Crystal record: Y3AlO (Pm-3m)

The starting structure is a calculated one, made by putting other elements into a structure from the Materials Project or the Crystallography Open Database and relaxing it with the learned potential PET-OMat.

The geometry is from r2SCAN (our DFT code, 500 eV cutoff) under symmetry constraints. Values from the hybrid HSE06 (our DFT code) follow a separate relaxation.

Computing times, on virtual CPUs of a shared Intel Xeon server
Method | k-points | One run
r2SCAN (our DFT code) | 8×8×8 | 24 s on 1 CPU
MS2 (VASP) | 8×8×8 | not given
HSE06 (our DFT code) | 7×7×7 | 52 s on 4 CPUs
HISS (our DFT code) | 7×7×7 | 65 s on 4 CPUs
One run is the wall time to compute the 5-atom cell from scratch, at fixed geometry with those k-points, plus any analysis of its bands, orbitals and charges, which differs between methods.

The plasma energy is the unscreened one, from the bands' slopes on the Fermi surface, which was sampled on a fine grid of its own, and not on the k-mesh. It is not the plasmon's energy, which is shifted by transitions between bands. Among metals that have been measured, Drude fits to optical data mostly come within 10% of such values for simple and noble metals. They are up to about 40% lower for transition metals and their compounds, and lower still for strongly correlated ones. The resistivity is only the part that phonons cause in a perfect, ordered crystal, by the Boltzmann equation with harmonic phonons and no thermal expansion. In tests, half of 74 compounds measured 1.1 to 2 times r2SCAN's value, or 1.2 to 2.1 times PBEsol's, in part from their defects. A quarter measured more, carbides often several times as much, and a few about a third less than was computed. Oxides are less sure: in IrO₂, both functionals give only about a quarter of a clean crystal's value. HSE06 tends to make a metal's bands too wide and its moments too large, so a GGA is often nearer to measurement.

Property | Method and value
Formation energy (eV/atom) | r2SCAN gives −1.503, HSE06 gives −1.430
Volume per atom (Å³) | r2SCAN gives 21.02, HSE06 gives 20.94
Resistivity from phonons at 300 K (mean over directions), in μΩ cm | r2SCAN gives 31.1
Drude plasma energy (mean over directions), in eV | r2SCAN gives 3.99

It has no band gap in r2SCAN, and the states at the Fermi level are mainly Y d. It has none in HSE06 or HISS either.

At 0 K, r2SCAN finds no imaginary vibration in a supercell of 135 atoms, though the machine-learned potential MACE-MPA-0 finds it unstable, with imaginary vibration in a supercell of 40 atoms (down to 41i cm⁻¹).

The crystal is cubic (Pm-3m). Its primitive cell in POSCAR format:
Y3AlO
1.0
4.7195 0 0
0 4.7195 0
0 0 4.7195
O Al Y
1 1 3
Direct
0.5 0.5 0.5
0 0 0
0 0.5 0.5
0.5 0 0.5
0.5 0.5 0